Relaxed structures: La2Nb2O5S2

The amount of N in La2Nb2O5S2 was varied, by putting it in place of one O atom (4-fold site) in cells of 22 and 11 atoms. In each cell the atoms and the lattice relaxed.

La2Nb2O5S2 (I4/mmm), relaxed in r2SCAN+D3(BJ)-ATM:
{"group": "I4/mmm", "cell": {"a": 4.061, "c": 22.609}, "sites": [["La", "4e", 0, 0, 0.3356], ["Nb", "4e", 0, 0, 0.0833], ["O", "2a", 0, 0, 0], ["O", "8g", 0, 0.5, 0.0936], ["S", "4e", 0, 0, 0.2018]]}

La2Nb2O5S2 (I4/mmm), relaxed in HSE06:
{"group": "I4/mmm", "cell": {"a": 4.05, "c": 22.558}, "sites": [["La", "4e", 0, 0, 0.3362], ["Nb", "4e", 0, 0, 0.0831], ["O", "2a", 0, 0, 0], ["O", "8g", 0, 0.5, 0.093], ["S", "4e", 0, 0, 0.2016]]}

N substituting for O (4-fold site) in La2Nb2O5S2 (I4/mmm), 10% N, relaxed in r2SCAN:
22
Lattice="-4.0764 4.0089 0 -4.0766 -4.009 0 2.0383 2.0045 11.5175" pbc="T T T"
Nb -4.076 0.078 1.879
Nb -4.077 3.931 1.879
O -6.115 0 2.135
O -2.038 0 2.132
O -4.077 -2.005 2.335
N -4.076 2.004 2.253
La -2.06 -2.005 3.794
La -2.016 2.005 3.794
S -4.076 0.013 4.663
S -4.077 3.996 4.663
S -2.042 -2.007 6.894
S -2.034 2.007 6.894
La -4.075 0.002 7.687
La -0.001 -0.002 7.687
O -2.038 0 9.222
O -2.038 4.009 9.243
O -4.076 2.004 9.404
O 0 2.004 9.411
Nb -2.039 -2.005 9.62
Nb -2.037 2.005 9.62
O -2.037 -1.997 11.5
O -2.039 1.997 11.5

N substituting for O (4-fold site) in La2Nb2O5S2 (I4/mmm), 10% N, relaxed in PBEsol:
22
Lattice="-4.0505 3.992 0 -4.0505 -3.992 0 2.0253 1.996 11.3373" pbc="T T T"
Nb -4.05 0.071 1.881
Nb -4.051 3.921 1.881
O -6.076 0 2.111
O -2.025 0 2.11
N -4.05 1.996 2.245
O -4.051 -1.996 2.32
La -2.044 -1.996 3.753
La -2.006 1.996 3.753
S -4.05 0.012 4.603
S -4.051 3.98 4.603
S -6.079 1.992 6.764
S -2.022 2 6.764
La -4.048 0.001 7.552
La -0.002 -0.001 7.552
O -2.025 0 9.059
O -2.025 3.992 9.089
O -4.05 1.996 9.242
O 0 1.996 9.245
Nb -6.076 1.994 9.442
Nb -2.025 1.998 9.442
O -2.024 -1.992 11.319
O -2.026 1.992 11.319

N substituting for O (4-fold site) in La2Nb2O5S2 (I4/mmm), 10% N, relaxed in r2SCAN+D3(BJ)-ATM:
22
Lattice="-4.0694 4.0003 0 -4.0696 -4.0005 0 2.0348 2.0002 11.4765" pbc="T T T"
Nb -4.069 0.076 1.875
Nb -4.07 3.925 1.875
O -6.104 0 2.131
O -2.035 0 2.127
N -4.069 2 2.25
O -4.07 -2 2.328
La -2.055 -2.001 3.787
La -2.014 2.001 3.787
S -4.068 0.013 4.653
S -4.071 3.988 4.653
S -2.039 -2.004 6.861
S -2.031 2.004 6.861
La -4.068 0.002 7.655
La -0.002 -0.002 7.655
O -2.035 0 9.183
O -2.035 4 9.207
O -4.069 2 9.37
O 0 2 9.378
Nb -2.036 -2.001 9.581
Nb -2.033 2.001 9.581
O -2.034 -1.991 11.459
O -2.036 1.991 11.459

N substituting for O (4-fold site) in La2Nb2O5S2 (I4/mmm), 20% N, relaxed in r2SCAN:
11
Lattice="0 -3.9789 0 -4.0617 0 0 2.0308 -1.9895 -11.6369" pbc="T T T"
Nb -2.049 -1.984 -9.737
O -0.018 -1.984 -9.44
N -2.049 -3.974 -9.313
La -0.018 -3.974 -7.802
S -2.049 -1.984 -6.875
S -0.018 -3.974 -4.634
La -2.049 -1.984 -3.9
O -0.018 -1.984 -2.303
O -2.049 -3.974 -2.133
Nb -0.018 -3.974 -1.884
O -0.018 -3.974 -0.028

N substituting for O (4-fold site) in La2Nb2O5S2 (I4/mmm), 20% N, relaxed in PBEsol:
11
Lattice="0 -3.9609 0.0001 -4.0424 0 0 2.0212 -1.9802 -11.4409" pbc="T T T"
Nb -2.039 -1.975 -9.536
O -0.018 -1.975 -9.277
N -2.039 -3.956 -9.12
La -0.018 -3.956 -7.652
S -2.039 -1.975 -6.754
S -0.018 -3.956 -4.584
La -2.039 -1.975 -3.848
O -0.018 -1.975 -2.288
O -2.039 -3.956 -2.106
Nb -0.018 -3.956 -1.879
O -0.018 -3.956 -0.027

N substituting for O (4-fold site) in La2Nb2O5S2 (I4/mmm), 20% N, relaxed in r2SCAN+D3(BJ)-ATM:
11
Lattice="0 -3.9715 0 -4.0545 0 0 2.0272 -1.9857 -11.5929" pbc="T T T"
Nb -2.045 -1.981 -9.698
O -0.018 -1.981 -9.402
N -2.045 -3.966 -9.273
La -0.018 -3.966 -7.765
S -2.045 -1.981 -6.844
S -0.018 -3.966 -4.625
La -2.045 -1.981 -3.89
O -0.018 -1.981 -2.299
O -2.045 -3.966 -2.123
Nb -0.018 -3.966 -1.882
O -0.018 -3.966 -0.027

N substituting for O (4-fold site) in La2Nb2O5S2 (I4/mmm), 20% N, relaxed in HSE06:
11
Lattice="0 -3.9538 0 -4.0385 0 0 2.0193 -1.9769 -11.606" pbc="T T T"
Nb -2.037 -1.972 -9.744
O -0.018 -1.972 -9.407
N -2.037 -3.949 -9.302
La -0.018 -3.949 -7.785
S -2.037 -1.972 -6.848
S -0.018 -3.949 -4.617
La -2.037 -1.972 -3.886
O -0.018 -1.972 -2.312
O -2.037 -3.949 -2.07
Nb -0.018 -3.949 -1.901
O -0.018 -3.949 -0.021
